Relaxed structures: MoRu4Co3

In MoRu4Co3 at 1.5 GPa, every Mo atom was replaced by Nb, W or Re. Each began in the structure of MoRu4Co3, and the atoms and the lattice relaxed at 1.5 GPa within its symmetry.

MoRu4Co3 (Cmm2), at 1.5 GPa, spin-polarized, relaxed in PBEsol (VASP):
{"group": "Cmm2", "cell": {"a": 5.257, "b": 8.226, "c": 4.566}, "sites": [["Co", "2a", 0, 0, 0.6641], ["Co", "4d", 0.245, 0, 0.1702], ["Mo", "2b", 0, 0.5, 0.6597], ["Ru", "4c", 0.25, 0.25, 0.8397], ["Ru", "4e", 0, 0.2457, 0.3282]]}

NbRu4Co3 (Cmm2), at 1.5 GPa, spin-polarized, relaxed in PBEsol (VASP):
{"group": "Cmm2", "cell": {"a": 5.294, "b": 8.3, "c": 4.575}, "sites": [["Co", "2a", 0, 0, 0.6591], ["Co", "4d", 0.2381, 0, 0.1739], ["Nb", "2b", 0, 0.5, 0.6667], ["Ru", "4c", 0.25, 0.25, 0.8377], ["Ru", "4e", 0, 0.2436, 0.3255]]}

WRu4Co3 (Cmm2), at 1.5 GPa, spin-polarized, relaxed in PBEsol (VASP):
{"group": "Cmm2", "cell": {"a": 5.261, "b": 8.254, "c": 4.571}, "sites": [["Co", "2a", 0, 0, 0.6634], ["Co", "4d", 0.2455, 0, 0.1707], ["Ru", "4c", 0.25, 0.25, 0.8403], ["Ru", "4e", 0, 0.2454, 0.3277], ["W", "2b", 0, 0.5, 0.6591]]}

ReRu4Co3 (Cmm2), at 1.5 GPa, spin-polarized, relaxed in PBEsol (VASP):
{"group": "Cmm2", "cell": {"a": 5.238, "b": 8.221, "c": 4.556}, "sites": [["Co", "2a", 0, 0, 0.6673], ["Co", "4d", 0.249, 0.5, 0.168], ["Re", "2b", 0, 0.5, 0.6588], ["Ru", "4c", 0.25, 0.25, 0.8406], ["Ru", "4e", 0, 0.2461, 0.3283]]}
